Relaxed structures: Y2CuZnAs2O2

Biaxial strain was applied to Y2CuZnAs2O2 in the (110) plane. Positive strain is tensile. The atoms and the rest of the lattice relaxed, so that the only stress is the imposed one.

Y2CuZnAs2O2 (P-4m2), relaxed in r2SCAN+D3(BJ) (our DFT code):
{"group": "P-4m2", "cell": {"a": 3.845, "c": 8.913}, "sites": [["As", "2g", 0, 0.5, 0.8228], ["Cu", "1a", 0, 0, 0], ["O", "1c", 0.5, 0.5, 0.5], ["O", "1d", 0, 0, 0.5], ["Y", "2g", 0, 0.5, 0.3749], ["Zn", "1b", 0.5, 0.5, 0]]}

Y2CuZnAs2O2 (P-4m2), relaxed in LDA (CP2K):
{"group": "P-4m2", "cell": {"a": 3.797, "c": 8.79}, "sites": [["As", "2g", 0, 0.5, 0.8191], ["Cu", "1a", 0, 0, 0], ["O", "1c", 0.5, 0.5, 0.5], ["O", "1d", 0, 0, 0.5], ["Y", "2g", 0, 0.5, 0.3739], ["Zn", "1b", 0.5, 0.5, 0]]}

Y2CuZnAs2O2 (P-4m2), +0.8% biaxial strain in the (110) plane, relaxed in r2SCAN (our DFT code):
{"group": "C222", "cell": {"a": 5.435, "b": 5.508, "c": 9.074}, "sites": [["As", "4k", 0.25, 0.25, 0.8247], ["Cu", "2a", 0, 0, 0], ["O", "2c", 0, 0.5, 0.5], ["O", "2d", 0, 0, 0.5], ["Y", "4k", 0.25, 0.25, 0.3772], ["Zn", "2b", 0, 0.5, 0]]}

Y2CuZnAs2O2 (P-4m2), +0.8% biaxial strain in the (110) plane, relaxed in PBEsol (our DFT code):
{"group": "C222", "cell": {"a": 5.392, "b": 5.464, "c": 8.954}, "sites": [["As", "4k", 0.25, 0.25, 0.8219], ["Cu", "2a", 0, 0, 0], ["O", "2c", 0, 0.5, 0.5], ["O", "2d", 0, 0, 0.5], ["Y", "4k", 0.25, 0.25, 0.3757], ["Zn", "2b", 0, 0.5, 0]]}

Y2CuZnAs2O2 (P-4m2), +0.8% biaxial strain in the (110) plane, relaxed in r2SCAN+D3(BJ) (our DFT code):
{"group": "C222", "cell": {"a": 5.409, "b": 5.481, "c": 8.984}, "sites": [["As", "4k", 0.25, 0.25, 0.8236], ["Cu", "2a", 0, 0, 0], ["O", "2c", 0, 0.5, 0.5], ["O", "2d", 0, 0, 0.5], ["Y", "4k", 0.25, 0.25, 0.3757], ["Zn", "2b", 0, 0.5, 0]]}

Y2CuZnAs2O2 (P-4m2), +0.8% biaxial strain in the (110) plane, relaxed in HSE06 (our DFT code):
{"group": "C222", "cell": {"a": 5.441, "b": 5.512, "c": 9.116}, "sites": [["As", "4k", 0.25, 0.25, 0.8229], ["Cu", "2a", 0, 0, 0], ["O", "2c", 0, 0.5, 0.5], ["O", "2d", 0, 0, 0.5], ["Y", "4k", 0.25, 0.25, 0.3792], ["Zn", "2b", 0, 0.5, 0]]}

Y2CuZnAs2O2 (P-4m2), +0.8% biaxial strain in the (110) plane, relaxed in LDA (CP2K):
{"group": "C222", "cell": {"a": 5.341, "b": 5.413, "c": 8.861}, "sites": [["As", "4k", 0.25, 0.25, 0.8199], ["Cu", "2a", 0, 0, 0], ["O", "2c", 0, 0.5, 0.5], ["O", "2d", 0, 0, 0.5], ["Y", "4k", 0.25, 0.25, 0.3748], ["Zn", "2b", 0, 0.5, 0]]}

Y2CuZnAs2O2 (P-4m2), +1.6% biaxial strain in the (110) plane, relaxed in r2SCAN (our DFT code):
{"group": "C222", "cell": {"a": 5.408, "b": 5.551, "c": 9.146}, "sites": [["As", "4k", 0.25, 0.25, 0.8254], ["Cu", "2a", 0, 0, 0], ["O", "2c", 0, 0.5, 0.5], ["O", "2d", 0, 0, 0.5], ["Y", "4k", 0.25, 0.25, 0.378], ["Zn", "2b", 0, 0.5, 0]]}

Y2CuZnAs2O2 (P-4m2), +1.6% biaxial strain in the (110) plane, relaxed in PBEsol (our DFT code):
{"group": "C222", "cell": {"a": 5.365, "b": 5.507, "c": 9.025}, "sites": [["As", "4k", 0.25, 0.25, 0.8227], ["Cu", "2a", 0, 0, 0], ["O", "2c", 0, 0.5, 0.5], ["O", "2d", 0, 0, 0.5], ["Y", "4k", 0.25, 0.25, 0.3766], ["Zn", "2b", 0, 0.5, 0]]}

Y2CuZnAs2O2 (P-4m2), +1.6% biaxial strain in the (110) plane, relaxed in r2SCAN+D3(BJ) (our DFT code):
{"group": "C222", "cell": {"a": 5.382, "b": 5.525, "c": 9.055}, "sites": [["As", "4k", 0.25, 0.25, 0.8243], ["Cu", "2a", 0, 0, 0], ["O", "2c", 0, 0.5, 0.5], ["O", "2d", 0, 0, 0.5], ["Y", "4k", 0.25, 0.25, 0.3766], ["Zn", "2b", 0, 0.5, 0]]}

Y2CuZnAs2O2 (P-4m2), +1.6% biaxial strain in the (110) plane, relaxed in HSE06 (our DFT code):
{"group": "C222", "cell": {"a": 5.416, "b": 5.556, "c": 9.189}, "sites": [["As", "4k", 0.25, 0.25, 0.8236], ["Cu", "2a", 0, 0, 0], ["O", "2c", 0, 0.5, 0.5], ["O", "2d", 0, 0, 0.5], ["Y", "4k", 0.25, 0.25, 0.3801], ["Zn", "2b", 0, 0.5, 0]]}

Y2CuZnAs2O2 (P-4m2), +1.6% biaxial strain in the (110) plane, relaxed in LDA (CP2K):
{"group": "C222", "cell": {"a": 5.314, "b": 5.456, "c": 8.932}, "sites": [["As", "4k", 0.25, 0.25, 0.8207], ["Cu", "2a", 0, 0, 0], ["O", "2c", 0, 0.5, 0.5], ["O", "2d", 0, 0, 0.5], ["Y", "4k", 0.25, 0.25, 0.3757], ["Zn", "2b", 0, 0.5, 0]]}

Y2CuZnAs2O2 (P-4m2), +2.4% biaxial strain in the (110) plane, relaxed in r2SCAN (our DFT code):
{"group": "C222", "cell": {"a": 5.382, "b": 5.595, "c": 9.218}, "sites": [["As", "4k", 0.25, 0.25, 0.8262], ["Cu", "2a", 0, 0, 0], ["O", "2c", 0, 0.5, 0.5], ["O", "2d", 0, 0, 0.5], ["Y", "4k", 0.25, 0.25, 0.3788], ["Zn", "2b", 0, 0.5, 0]]}

Y2CuZnAs2O2 (P-4m2), +2.4% biaxial strain in the (110) plane, relaxed in PBEsol (our DFT code):
{"group": "C222", "cell": {"a": 5.339, "b": 5.55, "c": 9.096}, "sites": [["As", "4k", 0.25, 0.25, 0.8236], ["Cu", "2a", 0, 0, 0], ["O", "2c", 0, 0.5, 0.5], ["O", "2d", 0, 0, 0.5], ["Y", "4k", 0.25, 0.25, 0.3775], ["Zn", "2b", 0, 0.5, 0]]}

Y2CuZnAs2O2 (P-4m2), +2.4% biaxial strain in the (110) plane, relaxed in r2SCAN+D3(BJ) (our DFT code):
{"group": "C222", "cell": {"a": 5.356, "b": 5.568, "c": 9.126}, "sites": [["As", "4k", 0.25, 0.25, 0.8251], ["Cu", "2a", 0, 0, 0], ["O", "2c", 0, 0.5, 0.5], ["O", "2d", 0, 0, 0.5], ["Y", "4k", 0.25, 0.25, 0.3774], ["Zn", "2b", 0, 0.5, 0]]}

Y2CuZnAs2O2 (P-4m2), +2.4% biaxial strain in the (110) plane, relaxed in HSE06 (our DFT code):
{"group": "C222", "cell": {"a": 5.391, "b": 5.6, "c": 9.261}, "sites": [["As", "4k", 0.25, 0.25, 0.8244], ["Cu", "2a", 0, 0, 0], ["O", "2c", 0, 0.5, 0.5], ["O", "2d", 0, 0, 0.5], ["Y", "4k", 0.25, 0.25, 0.3809], ["Zn", "2b", 0, 0.5, 0]]}

Y2CuZnAs2O2 (P-4m2), +2.4% biaxial strain in the (110) plane, relaxed in LDA (CP2K):
{"group": "C222", "cell": {"a": 5.288, "b": 5.499, "c": 9.002}, "sites": [["As", "4k", 0.25, 0.25, 0.8215], ["Cu", "2a", 0, 0, 0], ["O", "2c", 0, 0.5, 0.5], ["O", "2d", 0, 0, 0.5], ["Y", "4k", 0.25, 0.25, 0.3766], ["Zn", "2b", 0, 0.5, 0]]}

Y2CuZnAs2O2 (P-4m2), +2.4% biaxial strain in the (110) plane, other dimensions held, relaxed in r2SCAN (our DFT code):
{"group": "C222", "cell": {"a": 5.464, "b": 5.595, "c": 9.218}, "sites": [["As", "4k", 0.25, 0.25, 0.8268], ["Cu", "2a", 0, 0, 0], ["O", "2c", 0, 0.5, 0.5], ["O", "2d", 0, 0, 0.5], ["Y", "4k", 0.25, 0.25, 0.3799], ["Zn", "2b", 0, 0.5, 0]]}

Y2CuZnAs2O2 (P-4m2), +2.4% biaxial strain in the (110) plane, other dimensions held, relaxed in PBEsol (our DFT code):
{"group": "C222", "cell": {"a": 5.42, "b": 5.55, "c": 9.096}, "sites": [["As", "4k", 0.25, 0.25, 0.8242], ["Cu", "2a", 0, 0, 0], ["O", "2c", 0, 0.5, 0.5], ["O", "2d", 0, 0, 0.5], ["Y", "4k", 0.25, 0.25, 0.3786], ["Zn", "2b", 0, 0.5, 0]]}

Y2CuZnAs2O2 (P-4m2), +2.4% biaxial strain in the (110) plane, other dimensions held, relaxed in r2SCAN+D3(BJ) (our DFT code):
{"group": "C222", "cell": {"a": 5.438, "b": 5.568, "c": 9.126}, "sites": [["As", "4k", 0.25, 0.25, 0.8256], ["Cu", "2a", 0, 0, 0], ["O", "2c", 0, 0.5, 0.5], ["O", "2d", 0, 0, 0.5], ["Y", "4k", 0.25, 0.25, 0.3785], ["Zn", "2b", 0, 0.5, 0]]}

Y2CuZnAs2O2 (P-4m2), +2.4% biaxial strain in the (110) plane, other dimensions held, relaxed in HSE06 (our DFT code):
{"group": "C222", "cell": {"a": 5.469, "b": 5.6, "c": 9.261}, "sites": [["As", "4k", 0.25, 0.25, 0.8249], ["Cu", "2a", 0, 0, 0], ["O", "2c", 0, 0.5, 0.5], ["O", "2d", 0, 0, 0.5], ["Y", "4k", 0.25, 0.25, 0.382], ["Zn", "2b", 0, 0.5, 0]]}

Y2CuZnAs2O2 (P-4m2), +2.4% biaxial strain in the (110) plane, other dimensions held, relaxed in LDA (CP2K):
{"group": "C222", "cell": {"a": 5.37, "b": 5.499, "c": 9.002}, "sites": [["As", "4k", 0.25, 0.25, 0.8221], ["Cu", "2a", 0, 0, 0], ["O", "2c", 0, 0.5, 0.5], ["O", "2d", 0, 0, 0.5], ["Y", "4k", 0.25, 0.25, 0.3777], ["Zn", "2b", 0, 0.5, 0]]}
